Relaxed structures: Al8P4As3Sb

A uniaxial stress strained Al8P4As3Sb along [11-20]. Positive strain is tensile. Indices refer to the conventional cell of the ordered crystal (P3m1). The atoms and the rest of the lattice relaxed, so that the only stress is the imposed one.

Al8P4As3Sb (P3m1), relaxed in r2SCAN+SOC (our DFT code):
{"group": "P3m1", "cell": {"a": 3.976, "c": 26.202}, "sites": [["Al", "1b", "1/3", "2/3", 0.0054], ["Al", "1b", "1/3", "2/3", 0.2514], ["Al", "1b", "1/3", "2/3", 0.497], ["Al", "1b", "1/3", "2/3", 0.7424], ["Al", "1c", "2/3", "1/3", 0.1249], ["Al", "1c", "2/3", "1/3", 0.3707], ["Al", "1c", "2/3", "1/3", 0.6233], ["Al", "1c", "2/3", "1/3", 0.8864], ["As", "1b", "1/3", "2/3", 0.591], ["As", "1c", "2/3", "1/3", 0.219], ["As", "1c", "2/3", "1/3", 0.4649], ["P", "1b", "1/3", "2/3", 0.0965], ["P", "1b", "1/3", "2/3", 0.3423], ["P", "1c", "2/3", "1/3", 0.7143], ["P", "1c", "2/3", "1/3", 0.977], ["Sb", "1b", "1/3", "2/3", 0.8436]]}

Al8P4As3Sb (P3m1), -0.75% uniaxial strain along [11-20], relaxed in r2SCAN (our DFT code):
{"group": "Cm", "cell": {"a": 6.903, "b": 3.946, "c": 26.233, "beta": 90.01}, "sites": [["Al", "2a", 0.1668, 0.5, 0.0055], ["Al", "2a", 0.1668, 0.5, 0.2514], ["Al", "2a", 0.1669, 0.5, 0.497], ["Al", "2a", 0.1671, 0.5, 0.7424], ["Al", "2a", 0.333, 0, 0.125], ["Al", "2a", 0.3331, 0, 0.3708], ["Al", "2a", 0.3332, 0, 0.6233], ["Al", "2a", 0.3333, 0, 0.8865], ["As", "2a", 0.1654, 0.5, 0.5909], ["As", "2a", 0.3346, 0, 0.219], ["As", "2a", 0.3347, 0, 0.4648], ["P", "2a", 0.1653, 0.5, 0.0965], ["P", "2a", 0.1655, 0.5, 0.3423], ["P", "2a", 0.3344, 0, 0.977], ["P", "2a", 0.3347, 0, 0.7142], ["Sb", "2a", 0.1652, 0.5, 0.8435]]}

Al8P4As3Sb (P3m1), -0.75% uniaxial strain along [11-20], relaxed in PBEsol (our DFT code):
{"group": "Cm", "cell": {"a": 6.895, "b": 3.941, "c": 26.174, "beta": 90.01}, "sites": [["Al", "2a", 0.1668, 0.5, 0.0055], ["Al", "2a", 0.1669, 0.5, 0.2514], ["Al", "2a", 0.167, 0.5, 0.497], ["Al", "2a", 0.1672, 0.5, 0.7424], ["Al", "2a", 0.3329, 0, 0.1248], ["Al", "2a", 0.333, 0, 0.3705], ["Al", "2a", 0.3332, 0, 0.8867], ["Al", "2a", 0.3332, 0, 0.6235], ["As", "2a", 0.1653, 0.5, 0.591], ["As", "2a", 0.3347, 0, 0.2188], ["As", "2a", 0.3349, 0, 0.4647], ["P", "2a", 0.1652, 0.5, 0.0965], ["P", "2a", 0.1653, 0.5, 0.3423], ["P", "2a", 0.3345, 0, 0.9772], ["P", "2a", 0.3349, 0, 0.7144], ["Sb", "2a", 0.165, 0.5, 0.8434]]}

Al8P4As3Sb (P3m1), -0.75% uniaxial strain along [11-20], relaxed in r2SCAN+SOC (our DFT code):
{"group": "Cm", "cell": {"a": 6.902, "b": 3.946, "c": 26.232, "beta": 90.0}, "sites": [["Al", "2a", 0.1668, 0.5, 0.0055], ["Al", "2a", 0.1668, 0.5, 0.2514], ["Al", "2a", 0.1669, 0.5, 0.497], ["Al", "2a", 0.1671, 0.5, 0.7424], ["Al", "2a", 0.333, 0, 0.125], ["Al", "2a", 0.3331, 0, 0.3708], ["Al", "2a", 0.3333, 0, 0.6233], ["Al", "2a", 0.3333, 0, 0.8865], ["As", "2a", 0.1654, 0.5, 0.5909], ["As", "2a", 0.3346, 0, 0.219], ["As", "2a", 0.3347, 0, 0.4648], ["P", "2a", 0.1653, 0.5, 0.0965], ["P", "2a", 0.1655, 0.5, 0.3423], ["P", "2a", 0.3344, 0, 0.9769], ["P", "2a", 0.3347, 0, 0.7142], ["Sb", "2a", 0.1652, 0.5, 0.8435]]}

Al8P4As3Sb (P3m1), -0.75% uniaxial strain along [11-20], relaxed in HSE06 (VASP):
{"group": "Cm", "cell": {"a": 6.897, "b": 3.943, "c": 26.197, "beta": 90.0}, "sites": [["Al", "2a", 0.1668, 0.5, 0.0055], ["Al", "2a", 0.1668, 0.5, 0.2514], ["Al", "2a", 0.1669, 0.5, 0.497], ["Al", "2a", 0.1671, 0.5, 0.7424], ["Al", "2a", 0.333, 0, 0.1249], ["Al", "2a", 0.3331, 0, 0.3706], ["Al", "2a", 0.3333, 0, 0.6234], ["Al", "2a", 0.3333, 0, 0.8866], ["As", "2a", 0.1654, 0.5, 0.5909], ["As", "2a", 0.3346, 0, 0.2189], ["As", "2a", 0.3347, 0, 0.4647], ["P", "2a", 0.1653, 0.5, 0.0965], ["P", "2a", 0.1654, 0.5, 0.3422], ["P", "2a", 0.3344, 0, 0.9771], ["P", "2a", 0.3347, 0, 0.7142], ["Sb", "2a", 0.1652, 0.5, 0.8436]]}

Al8P4As3Sb (P3m1), -1.5% uniaxial strain along [11-20], relaxed in r2SCAN (our DFT code):
{"group": "Cm", "cell": {"a": 6.919, "b": 3.916, "c": 26.261, "beta": 90.01}, "sites": [["Al", "2a", 0.1668, 0.5, 0.0056], ["Al", "2a", 0.1669, 0.5, 0.2515], ["Al", "2a", 0.1671, 0.5, 0.4971], ["Al", "2a", 0.1675, 0.5, 0.7425], ["Al", "2a", 0.3327, 0, 0.1251], ["Al", "2a", 0.3329, 0, 0.3709], ["Al", "2a", 0.3332, 0, 0.6234], ["Al", "2a", 0.3333, 0, 0.8866], ["As", "2a", 0.1642, 0.5, 0.5908], ["As", "2a", 0.3358, 0, 0.2189], ["As", "2a", 0.3361, 0, 0.4647], ["P", "2a", 0.164, 0.5, 0.0964], ["P", "2a", 0.1642, 0.5, 0.3422], ["P", "2a", 0.3354, 0, 0.9769], ["P", "2a", 0.336, 0, 0.7141], ["Sb", "2a", 0.1638, 0.5, 0.8434]]}

Al8P4As3Sb (P3m1), -1.5% uniaxial strain along [11-20], relaxed in PBEsol (our DFT code):
{"group": "Cm", "cell": {"a": 6.912, "b": 3.911, "c": 26.206, "beta": 90.01}, "sites": [["Al", "2a", 0.1669, 0.5, 0.0055], ["Al", "2a", 0.1671, 0.5, 0.2515], ["Al", "2a", 0.1674, 0.5, 0.4971], ["Al", "2a", 0.1677, 0.5, 0.7425], ["Al", "2a", 0.3325, 0, 0.1248], ["Al", "2a", 0.3328, 0, 0.3706], ["Al", "2a", 0.333, 0, 0.8867], ["Al", "2a", 0.3331, 0, 0.6236], ["As", "2a", 0.164, 0.5, 0.5909], ["As", "2a", 0.3361, 0, 0.2188], ["As", "2a", 0.3364, 0, 0.4646], ["P", "2a", 0.1637, 0.5, 0.0964], ["P", "2a", 0.164, 0.5, 0.3422], ["P", "2a", 0.3356, 0, 0.9771], ["P", "2a", 0.3364, 0, 0.7144], ["Sb", "2a", 0.1633, 0.5, 0.8433]]}

Al8P4As3Sb (P3m1), -1.5% uniaxial strain along [11-20], relaxed in r2SCAN+SOC (our DFT code):
{"group": "Cm", "cell": {"a": 6.919, "b": 3.916, "c": 26.261, "beta": 90.01}, "sites": [["Al", "2a", 0.1668, 0.5, 0.0056], ["Al", "2a", 0.1669, 0.5, 0.2515], ["Al", "2a", 0.1671, 0.5, 0.4971], ["Al", "2a", 0.1674, 0.5, 0.7425], ["Al", "2a", 0.3327, 0, 0.1251], ["Al", "2a", 0.3329, 0, 0.3709], ["Al", "2a", 0.3332, 0, 0.6234], ["Al", "2a", 0.3333, 0, 0.8866], ["As", "2a", 0.1642, 0.5, 0.5908], ["As", "2a", 0.3358, 0, 0.2189], ["As", "2a", 0.336, 0, 0.4647], ["P", "2a", 0.164, 0.5, 0.0964], ["P", "2a", 0.1643, 0.5, 0.3422], ["P", "2a", 0.3354, 0, 0.9769], ["P", "2a", 0.336, 0, 0.7141], ["Sb", "2a", 0.1638, 0.5, 0.8434]]}

Al8P4As3Sb (P3m1), -1.5% uniaxial strain along [11-20], relaxed in HSE06 (VASP):
{"group": "Cm", "cell": {"a": 6.913, "b": 3.913, "c": 26.227, "beta": 90.01}, "sites": [["Al", "2a", 0.1669, 0.5, 0.0056], ["Al", "2a", 0.1669, 0.5, 0.2515], ["Al", "2a", 0.1671, 0.5, 0.497], ["Al", "2a", 0.1675, 0.5, 0.7424], ["Al", "2a", 0.3326, 0, 0.1249], ["Al", "2a", 0.3328, 0, 0.3707], ["Al", "2a", 0.3332, 0, 0.6235], ["Al", "2a", 0.3334, 0, 0.8867], ["As", "2a", 0.1642, 0.5, 0.5909], ["As", "2a", 0.3358, 0, 0.2189], ["As", "2a", 0.3361, 0, 0.4646], ["P", "2a", 0.164, 0.5, 0.0964], ["P", "2a", 0.1642, 0.5, 0.3422], ["P", "2a", 0.3354, 0, 0.977], ["P", "2a", 0.3361, 0, 0.7142], ["Sb", "2a", 0.1638, 0.5, 0.8435]]}

Al8P4As3Sb (P3m1), -2.25% uniaxial strain along [11-20], relaxed in r2SCAN (our DFT code):
{"group": "Cm", "cell": {"a": 6.935, "b": 3.886, "c": 26.29, "beta": 90.01}, "sites": [["Al", "2a", 0.1669, 0.5, 0.0057], ["Al", "2a", 0.1669, 0.5, 0.2516], ["Al", "2a", 0.1673, 0.5, 0.4971], ["Al", "2a", 0.1678, 0.5, 0.7425], ["Al", "2a", 0.3324, 0, 0.1252], ["Al", "2a", 0.3327, 0, 0.3709], ["Al", "2a", 0.3332, 0, 0.6234], ["Al", "2a", 0.3334, 0, 0.8867], ["As", "2a", 0.1631, 0.5, 0.5907], ["As", "2a", 0.337, 0, 0.2188], ["As", "2a", 0.3374, 0, 0.4646], ["P", "2a", 0.1628, 0.5, 0.0964], ["P", "2a", 0.1631, 0.5, 0.3422], ["P", "2a", 0.3364, 0, 0.9769], ["P", "2a", 0.3373, 0, 0.714], ["Sb", "2a", 0.1624, 0.5, 0.8433]]}

Al8P4As3Sb (P3m1), -2.25% uniaxial strain along [11-20], relaxed in PBEsol (our DFT code):
{"group": "Cm", "cell": {"a": 6.929, "b": 3.881, "c": 26.236, "beta": 90.02}, "sites": [["Al", "2a", 0.1669, 0.5, 0.0057], ["Al", "2a", 0.1672, 0.5, 0.2515], ["Al", "2a", 0.1676, 0.5, 0.4971], ["Al", "2a", 0.1681, 0.5, 0.7425], ["Al", "2a", 0.3322, 0, 0.1249], ["Al", "2a", 0.3325, 0, 0.3706], ["Al", "2a", 0.333, 0, 0.6236], ["Al", "2a", 0.3331, 0, 0.887], ["As", "2a", 0.1627, 0.5, 0.5908], ["As", "2a", 0.3374, 0, 0.2187], ["As", "2a", 0.3379, 0, 0.4645], ["P", "2a", 0.1623, 0.5, 0.0964], ["P", "2a", 0.1627, 0.5, 0.3421], ["P", "2a", 0.3367, 0, 0.9772], ["P", "2a", 0.3379, 0, 0.7143], ["Sb", "2a", 0.1618, 0.5, 0.8432]]}

Al8P4As3Sb (P3m1), -2.25% uniaxial strain along [11-20], relaxed in r2SCAN+SOC (our DFT code):
{"group": "Cm", "cell": {"a": 6.935, "b": 3.886, "c": 26.29, "beta": 90.01}, "sites": [["Al", "2a", 0.1669, 0.5, 0.0056], ["Al", "2a", 0.167, 0.5, 0.2516], ["Al", "2a", 0.1673, 0.5, 0.4972], ["Al", "2a", 0.1678, 0.5, 0.7426], ["Al", "2a", 0.3324, 0, 0.1252], ["Al", "2a", 0.3327, 0, 0.3709], ["Al", "2a", 0.3332, 0, 0.6235], ["Al", "2a", 0.3334, 0, 0.8866], ["As", "2a", 0.163, 0.5, 0.5907], ["As", "2a", 0.337, 0, 0.2188], ["As", "2a", 0.3374, 0, 0.4646], ["P", "2a", 0.1628, 0.5, 0.0963], ["P", "2a", 0.1631, 0.5, 0.3421], ["P", "2a", 0.3364, 0, 0.9768], ["P", "2a", 0.3374, 0, 0.7141], ["Sb", "2a", 0.1624, 0.5, 0.8433]]}

Al8P4As3Sb (P3m1), -2.25% uniaxial strain along [11-20], relaxed in HSE06 (VASP):
{"group": "Cm", "cell": {"a": 6.929, "b": 3.883, "c": 26.257, "beta": 90.01}, "sites": [["Al", "2a", 0.1669, 0.5, 0.0057], ["Al", "2a", 0.167, 0.5, 0.2516], ["Al", "2a", 0.1673, 0.5, 0.4971], ["Al", "2a", 0.1678, 0.5, 0.7425], ["Al", "2a", 0.3323, 0, 0.125], ["Al", "2a", 0.3327, 0, 0.3707], ["Al", "2a", 0.3332, 0, 0.6235], ["Al", "2a", 0.3334, 0, 0.8868], ["As", "2a", 0.163, 0.5, 0.5908], ["As", "2a", 0.337, 0, 0.2188], ["As", "2a", 0.3374, 0, 0.4646], ["P", "2a", 0.1627, 0.5, 0.0963], ["P", "2a", 0.1631, 0.5, 0.3421], ["P", "2a", 0.3364, 0, 0.977], ["P", "2a", 0.3374, 0, 0.7141], ["Sb", "2a", 0.1624, 0.5, 0.8434]]}

Al8P4As3Sb (P3m1), -2.25% uniaxial strain along [11-20], other dimensions held, relaxed in r2SCAN (our DFT code):
{"group": "Cm", "cell": {"a": 6.886, "b": 3.886, "c": 26.204, "beta": 90.0}, "sites": [["Al", "2a", 0.1668, 0.5, 0.9943], ["Al", "2a", 0.1669, 0.5, 0.7484], ["Al", "2a", 0.1672, 0.5, 0.5029], ["Al", "2a", 0.1676, 0.5, 0.2575], ["Al", "2a", 0.3325, 0, 0.8748], ["Al", "2a", 0.3328, 0, 0.6291], ["Al", "2a", 0.3332, 0, 0.3766], ["Al", "2a", 0.3333, 0, 0.1133], ["As", "2a", 0.1639, 0.5, 0.4093], ["As", "2a", 0.3362, 0, 0.7812], ["As", "2a", 0.3366, 0, 0.5354], ["P", "2a", 0.1635, 0.5, 0.9036], ["P", "2a", 0.1639, 0.5, 0.6578], ["P", "2a", 0.3357, 0, 0.0231], ["P", "2a", 0.3365, 0, 0.286], ["Sb", "2a", 0.1633, 0.5, 0.1568]]}

Al8P4As3Sb (P3m1), -2.25% uniaxial strain along [11-20], other dimensions held, relaxed in PBEsol (our DFT code):
{"group": "Cm", "cell": {"a": 6.877, "b": 3.881, "c": 26.142, "beta": 90.0}, "sites": [["Al", "2a", 0.167, 0.5, 0.9944], ["Al", "2a", 0.1672, 0.5, 0.7484], ["Al", "2a", 0.1675, 0.5, 0.5029], ["Al", "2a", 0.1679, 0.5, 0.2575], ["Al", "2a", 0.3324, 0, 0.8751], ["Al", "2a", 0.3327, 0, 0.6293], ["Al", "2a", 0.3328, 0, 0.1131], ["Al", "2a", 0.333, 0, 0.3764], ["As", "2a", 0.1635, 0.5, 0.4092], ["As", "2a", 0.3367, 0, 0.7813], ["As", "2a", 0.337, 0, 0.5355], ["P", "2a", 0.1633, 0.5, 0.9036], ["P", "2a", 0.1636, 0.5, 0.6578], ["P", "2a", 0.3361, 0, 0.0229], ["P", "2a", 0.3369, 0, 0.2857], ["Sb", "2a", 0.1627, 0.5, 0.1569]]}

Al8P4As3Sb (P3m1), -2.25% uniaxial strain along [11-20], other dimensions held, relaxed in r2SCAN+SOC (our DFT code):
{"group": "Cm", "cell": {"a": 6.886, "b": 3.886, "c": 26.203, "beta": 90.0}, "sites": [["Al", "2a", 0.1668, 0.5, 0.9943], ["Al", "2a", 0.1669, 0.5, 0.7484], ["Al", "2a", 0.1672, 0.5, 0.5028], ["Al", "2a", 0.1676, 0.5, 0.2575], ["Al", "2a", 0.3325, 0, 0.8748], ["Al", "2a", 0.3328, 0, 0.6291], ["Al", "2a", 0.3332, 0, 0.3765], ["Al", "2a", 0.3332, 0, 0.1133], ["As", "2a", 0.1638, 0.5, 0.4093], ["As", "2a", 0.3363, 0, 0.7812], ["As", "2a", 0.3366, 0, 0.5354], ["P", "2a", 0.1635, 0.5, 0.9036], ["P", "2a", 0.1638, 0.5, 0.6578], ["P", "2a", 0.3358, 0, 0.0231], ["P", "2a", 0.3366, 0, 0.2859], ["Sb", "2a", 0.1633, 0.5, 0.1568]]}

Al8P4As3Sb (P3m1), -2.25% uniaxial strain along [11-20], other dimensions held, relaxed in HSE06 (VASP):
{"group": "Cm", "cell": {"a": 6.88, "b": 3.883, "c": 26.168, "beta": 90.0}, "sites": [["Al", "2a", 0.1668, 0.5, 0.9943], ["Al", "2a", 0.1669, 0.5, 0.7484], ["Al", "2a", 0.1673, 0.5, 0.5029], ["Al", "2a", 0.1676, 0.5, 0.2576], ["Al", "2a", 0.3325, 0, 0.875], ["Al", "2a", 0.3328, 0, 0.6293], ["Al", "2a", 0.3332, 0, 0.3765], ["Al", "2a", 0.3332, 0, 0.1131], ["As", "2a", 0.1638, 0.5, 0.4092], ["As", "2a", 0.3363, 0, 0.7812], ["As", "2a", 0.3366, 0, 0.5355], ["P", "2a", 0.1635, 0.5, 0.9036], ["P", "2a", 0.1638, 0.5, 0.6579], ["P", "2a", 0.3358, 0, 0.023], ["P", "2a", 0.3366, 0, 0.2859], ["Sb", "2a", 0.1632, 0.5, 0.1567]]}
